Relaxed structures: MoAs

Films of MoAs with (11-20) faces were cut to different thicknesses. Each has the bulk's composition, and bare surfaces. The in-plane lattice was held at the bulk's, and all atoms relaxed.

The (11-20) surface of MoAs (P-6m2), 5.0 Å film, relaxed in r2SCAN:
6
Lattice="3.3244 0 0 0 5.8005 0 0 0 16.3171" pbc="T T F"
As 1.662 0.866 6.17
Mo 0 2.717 7.007
Mo 0 0.218 8.159
As 1.662 4.219 8.159
Mo 0 2.717 9.31
As 1.662 0.866 10.147

The (11-20) surface of MoAs (P-6m2), 5.0 Å film, relaxed in PBEsol:
6
Lattice="3.3198 0 0 0 5.7426 0 0 0 16.3171" pbc="T T F"
As 1.66 0.848 6.187
Mo 0 2.698 7.005
Mo 0 0.216 8.159
As 1.66 4.176 8.159
Mo 0 2.698 9.312
As 1.66 0.848 10.13

The (11-20) surface of MoAs (P-6m2), 6.6 Å film, relaxed in r2SCAN:
8
Lattice="3.3244 0 0 0 5.8005 0 0 0 17.9756" pbc="T T F"
As 1.662 0.868 6.234
Mo 0 2.696 6.876
Mo 0 0.151 8.129
As 1.662 4.02 8.15
As 1.662 1.119 9.826
Mo 0 3.051 9.847
Mo 0 5.596 11.1
As 1.662 3.768 11.742

The (11-20) surface of MoAs (P-6m2), 6.6 Å film, relaxed in PBEsol:
8
Lattice="3.3198 0 0 0 5.7426 0 0 0 17.9756" pbc="T T F"
As 1.66 0.854 6.267
Mo 0 2.681 6.881
Mo 0 0.145 8.14
As 1.66 3.977 8.162
As 1.66 1.106 9.813
Mo 0 3.016 9.836
Mo 0 5.552 11.095
As 1.66 3.725 11.709

The (11-20) surface of MoAs (P-6m2), 8.3 Å film, relaxed in r2SCAN:
10
Lattice="3.3244 0 0 0 5.8005 0 0 0 19.6342" pbc="T T F"
As 1.662 0.803 6.097
Mo 0 2.58 6.91
Mo 0 0.185 8.112
As 1.662 4.027 8.11
As 1.662 1.098 9.817
Mo 0 3.047 9.817
Mo 0 0.185 11.522
As 1.662 4.027 11.524
Mo 0 2.58 12.724
As 1.662 0.803 13.537

The (11-20) surface of MoAs (P-6m2), 8.3 Å film, relaxed in PBEsol:
10
Lattice="3.3198 0 0 0 5.7426 0 0 0 19.6342" pbc="T T F"
As 1.66 0.794 6.225
Mo 0 2.611 6.893
As 1.66 3.968 8.134
Mo 0 0.148 8.172
As 1.66 1.092 9.817
Mo 0 3.008 9.817
Mo 0 0.148 11.462
As 1.66 3.968 11.5
Mo 0 2.611 12.741
As 1.66 0.794 13.41

The (11-20) surface of MoAs (P-6m2), 10.0 Å film, relaxed in r2SCAN:
12
Lattice="3.3244 0 0 0 5.8005 0 0 0 21.2927" pbc="T T F"
As 1.662 0.803 6.16
Mo 0 2.633 6.857
Mo 0 0.128 8.085
As 1.662 3.977 8.122
As 1.662 1.058 9.779
Mo 0 3.001 9.843
Mo 0 0.101 11.449
As 1.662 3.959 11.513
As 1.662 1.077 13.171
Mo 0 3.029 13.207
Mo 0 5.534 14.436
As 1.662 3.703 15.133

The (11-20) surface of MoAs (P-6m2), 10.0 Å film, relaxed in PBEsol:
12
Lattice="3.3198 0 0 0 5.7426 0 0 0 21.2927" pbc="T T F"
As 1.66 0.79 6.217
Mo 0 2.619 6.884
Mo 0 0.117 8.12
As 1.66 3.933 8.154
As 1.66 1.052 9.78
Mo 0 2.974 9.86
Mo 0 0.103 11.433
As 1.66 3.924 11.513
As 1.66 1.062 13.138
Mo 0 2.988 13.173
Mo 0 5.49 14.409
As 1.66 3.661 15.076
